Computed properties of HgCoOSe (P3m1)

This crystal was built from HgZnOS (P3m1; itself made from ZnO by substitution) by replacing S by Se, then replacing Zn by Co.

PBEsol: plane-wave DFT (VASP), gave the structure
LDA+U: plane-wave DFT (GPAW; U = 3.3 eV on Co 3d), at the PBEsol geometry
MS2: meta-GGA DFT (VASP), at the PBEsol geometry

Computing times, on virtual CPUs of a shared server
Method | k-points | One run
PBEsol (VASP) | 11×11×5 | not given
LDA+U (GPAW) | 11×11×5 | 3.8 min on 2 CPUs
MS2 (VASP) | 11×11×5 | not given
One run is the wall time to compute the 4-atom cell from scratch, at fixed geometry with those k-points, plus any analysis of its bands, orbitals and charges, which differs between methods.

The cell's proportions changed by 59% as it relaxed. A machine-learned potential finds that this structure, once disturbed, distorts and gains at least 77 meV per atom. The density of states is a broadened average over interpolated bands, and can be 20% or more from the value at the Fermi level itself. The Fermi velocity is from interpolated bands, which at times puts it 10 to 20% too low. Bulk HgCoOSe was computed with parallel spins. At its relaxed geometry under PBEsol, the lower of two antiparallel starts ends about 70 meV per magnetic atom lower, so the moment, gap and stability given are not the ground state's.

Trigonal, P3m1 (No. 156), with a = 2.961 Å, c = 8.921 Å
O 1b (1/3, 2/3, 0.916)
Se 1a (0, 0, 0.249)
Co 1a (0, 0, 0.989)
Hg 1b (1/3, 2/3, 0.606)

Property | Method and value
Formation energy (eV/atom) | PBEsol gives −0.276
Spin moment per atom (μB) | PBEsol gives 0.46, LDA+U gives 0.69, MS2 gives 0.60
Volume per atom (Å³) | PBEsol gives 16.93
Density of states at E_F (states/eV per atom) | PBEsol gives 0.78, LDA+U gives 0.44, MS2 gives 0.52
Mean Fermi velocity (10⁵ m/s) | PBEsol gives 3.8, LDA+U gives 5.4, MS2 gives 4.9

It has no band gap in PBEsol. In Quantum ESPRESSO, PBEsol gives a spin moment per atom of 0.57 μB. The machine-learned potential MACE-MPA-0 has no result, as it relaxes the crystal to another structure.